Relaxed structures: HfTi2CrC4

In HfTi2CrC4, every Ti atom was replaced by Zr, Nb or Ta. Each began in the structure of HfTi2CrC4, and the atoms and the lattice relaxed within its symmetry.

HfTi2CrC4 (C2/m), spin-polarized, relaxed in PBEsol:
{"group": "C2/m", "cell": {"a": 10.112, "b": 3.071, "c": 5.265, "beta": 99.49}, "sites": [["C", "4i", 0.1227, 0.5, 0.8889], ["C", "4i", 0.1291, 0, 0.363], ["Cr", "2a", 0, 0, 0], ["Hf", "2d", 0, 0.5, 0.5], ["Ti", "4i", 0.2471, 0, 0.7534]]}

HfTi2CrC4 (C2/m), spin-polarized, relaxed in HSE06:
{"group": "C2/m", "cell": {"a": 10.216, "b": 3.114, "c": 5.302, "beta": 99.7}, "sites": [["C", "4i", 0.1259, 0.5, 0.886], ["C", "4i", 0.13, 0, 0.3682], ["Cr", "2a", 0, 0, 0], ["Hf", "2d", 0, 0.5, 0.5], ["Ti", "4i", 0.249, 0, 0.7536]]}

HfZr2CrC4 (C2/m), spin-polarized, relaxed in PBEsol:
{"group": "C2/m", "cell": {"a": 10.52, "b": 3.226, "c": 5.504, "beta": 99.53}, "sites": [["C", "4i", 0.1141, 0.5, 0.8846], ["C", "4i", 0.1206, 0, 0.3635], ["Cr", "2a", 0, 0, 0], ["Hf", "2d", 0, 0.5, 0.5], ["Zr", "4i", 0.2473, 0, 0.7525]]}

HfZr2CrC4 (C2/m), spin-polarized, relaxed in HSE06:
{"group": "C2/m", "cell": {"a": 10.636, "b": 3.264, "c": 5.556, "beta": 99.69}, "sites": [["C", "4i", 0.118, 0.5, 0.8809], ["C", "4i", 0.122, 0, 0.3695], ["Cr", "2a", 0, 0, 0], ["Hf", "2d", 0, 0.5, 0.5], ["Zr", "4i", 0.2487, 0, 0.7525]]}

HfNb2CrC4 (C2/m), spin-polarized, relaxed in r2SCAN:
{"group": "C2/m", "cell": {"a": 10.439, "b": 3.167, "c": 5.481, "beta": 100.17}, "sites": [["C", "4i", 0.1251, 0.5, 0.8833], ["C", "4i", 0.1263, 0, 0.3672], ["Cr", "2a", 0, 0, 0], ["Hf", "2d", 0, 0.5, 0.5], ["Nb", "4i", 0.2447, 0.5, 0.2426]]}

HfNb2CrC4 (C2/m), spin-polarized, relaxed in HSE06:
{"group": "C2/m", "cell": {"a": 10.437, "b": 3.154, "c": 5.462, "beta": 100.21}, "sites": [["C", "4i", 0.1263, 0.5, 0.8834], ["C", "4i", 0.1274, 0, 0.3679], ["Cr", "2a", 0, 0, 0], ["Hf", "2d", 0, 0.5, 0.5], ["Nb", "4i", 0.2445, 0.5, 0.2428]]}

HfTa2CrC4 (C2/m), spin-polarized, relaxed in r2SCAN:
{"group": "C2/m", "cell": {"a": 10.437, "b": 3.161, "c": 5.461, "beta": 100.03}, "sites": [["C", "4i", 0.126, 0.5, 0.8829], ["C", "4i", 0.128, 0, 0.3686], ["Cr", "2a", 0, 0, 0], ["Hf", "2d", 0, 0.5, 0.5], ["Ta", "4i", 0.2458, 0.5, 0.2434]]}

HfTa2CrC4 (C2/m), spin-polarized, relaxed in PBEsol:
{"group": "C2/m", "cell": {"a": 10.283, "b": 3.142, "c": 5.4, "beta": 99.64}, "sites": [["C", "4i", 0.1228, 0.5, 0.8851], ["C", "4i", 0.1274, 0, 0.3664], ["Cr", "2a", 0, 0, 0], ["Hf", "2d", 0, 0.5, 0.5], ["Ta", "4i", 0.2497, 0.5, 0.2445]]}

HfTa2CrC4 (C2/m), spin-polarized, relaxed in HSE06:
{"group": "C2/m", "cell": {"a": 10.448, "b": 3.154, "c": 5.451, "beta": 100.04}, "sites": [["C", "4i", 0.1265, 0.5, 0.8829], ["C", "4i", 0.1286, 0, 0.3691], ["Cr", "2a", 0, 0, 0], ["Hf", "2d", 0, 0.5, 0.5], ["Ta", "4i", 0.246, 0.5, 0.2439]]}

HfZr2CrC4 (C2/m), held on the lattice of HfTi2CrC4, spin-polarized, relaxed in r2SCAN:
{"group": "C2/m", "cell": {"a": 10.223, "b": 3.118, "c": 5.32, "beta": 99.68}, "sites": [["C", "4i", 0.1137, 0.5, 0.8846], ["C", "4i", 0.1205, 0, 0.363], ["Cr", "2a", 0, 0, 0], ["Hf", "2d", 0, 0.5, 0.5], ["Zr", "4i", 0.2469, 0, 0.7522]]}

HfZr2CrC4 (C2/m), held on the lattice of HfTi2CrC4, spin-polarized, relaxed in PBEsol:
{"group": "C2/m", "cell": {"a": 10.112, "b": 3.071, "c": 5.265, "beta": 99.49}, "sites": [["C", "4i", 0.1122, 0.5, 0.887], ["C", "4i", 0.1198, 0, 0.3586], ["Cr", "2a", 0, 0, 0], ["Hf", "2d", 0, 0.5, 0.5], ["Zr", "4i", 0.245, 0, 0.7521]]}

HfZr2CrC4 (C2/m), held on the lattice of HfTi2CrC4, spin-polarized, relaxed in HSE06:
{"group": "C2/m", "cell": {"a": 10.216, "b": 3.114, "c": 5.302, "beta": 99.69}, "sites": [["C", "4i", 0.1146, 0.5, 0.8843], ["C", "4i", 0.1212, 0, 0.3646], ["Cr", "2a", 0, 0, 0], ["Hf", "2d", 0, 0.5, 0.5], ["Zr", "4i", 0.2469, 0, 0.752]]}
